Mg3MnO4 (Pmmm)

The starting structure is a calculated one from the Open Quantum Materials Database.

The geometry is from PBEsol (VASP, 520 eV cutoff) under symmetry constraints. Single-point runs followed with the hybrid HSE06 (our DFT code).

Computing times, on virtual CPUs of a shared Intel Xeon server
Method | k-points | One run
PBEsol (VASP) | 5×5×4 | not given
SCAN+rVV10 (VASP) | 5×5×4 | not given
r2SCAN (our DFT code) | 5×5×4 | 73 s on 1 CPU
HSE06 (our DFT code) | 3×3×2 | 88 s on 1 CPU
PBEsol+DMFT (w2dynamics) | 12×8×6 | not given
One run is the wall time to compute the 16-atom cell from scratch, at fixed geometry with those k-points, plus any analysis of its bands, orbitals and charges, which differs between methods. DMFT's k-points and times are for primitive cells, which can have fewer atoms, and one run covers its bands and all the iterations of its loop.

The formation energy's elemental references include antiferromagnetic fcc Mn. The anisotropy is the energy with the spins across an axis, as a mean over such directions, less that with them along it. Here that axis is the orthorhombic axis of 8.52 Å. It is the spin-orbit part alone, with no dipolar or shape energy, for a perfectly ordered crystal at 0 K, from the magnetic force theorem on a finer k-mesh than the one listed (in the first method, 9×9×7). In tests on six insulators of Cr or Mn, PBEsol missed by up to 0.25 meV per magnetic atom, so a smaller value's sign is uncertain. Bulk Mg3MnO4 was computed with one antiparallel order, which can lower its symmetry. At its relaxed geometry under PBEsol, the parallel order ends about 125 meV per magnetic atom higher, and no other order was tried.

The crystal is orthorhombic (Pmmm). Its 16-atom cell in extended XYZ format, in Å:
16
Lattice="0 -2.9997 -4.2583 0 -2.9997 4.2583 -6.0519 0 0" pbc="T T T"
O 0 -3 -2.129
O -3.026 -3 -2.129
O -4.61 -4.5 0
O -1.442 -4.5 0
O 0 -3 2.129
O -3.026 -3 2.129
O -4.61 -1.5 0
O -1.442 -1.5 0
Mg 0 0 0
Mg -4.557 -1.5 -2.129
Mg -1.495 -1.5 -2.129
Mg 0 -3 0
Mg -4.557 -1.5 2.129
Mg -1.495 -1.5 2.129
Mn -3.026 0 0
Mn -3.026 -3 0

Property | PBEsol | HSE06
Band gap (eV) | 1.42 | 3.90
Formation energy (eV/atom) | −2.424 | n/a
Volume per atom (Å³) | 9.66 | n/a
Magnetocrystalline anisotropy (positive for an easy axis), in meV/atom | 0.003 | n/a

In PBEsol the gap is indirect; the valence edge is mainly Mn d and O p; the conduction edge is mainly O s and Mg s. Dynamical mean-field theory (PBEsol+DMFT in w2dynamics; U = 6.8 eV and J = 0.76 eV on Mn d; a static U of 8 eV on O p) describes the paramagnet at 600 K. Such results depend on U and J, and a gap is typically 0.6 eV off. The paramagnet is an insulator, whose gap is set by a wide band with few states. It has a gap of about 4.0 eV and unscreened d moments of up to 4.8 μB.

At 0 K, PBEsol finds no imaginary vibration at the zone centre.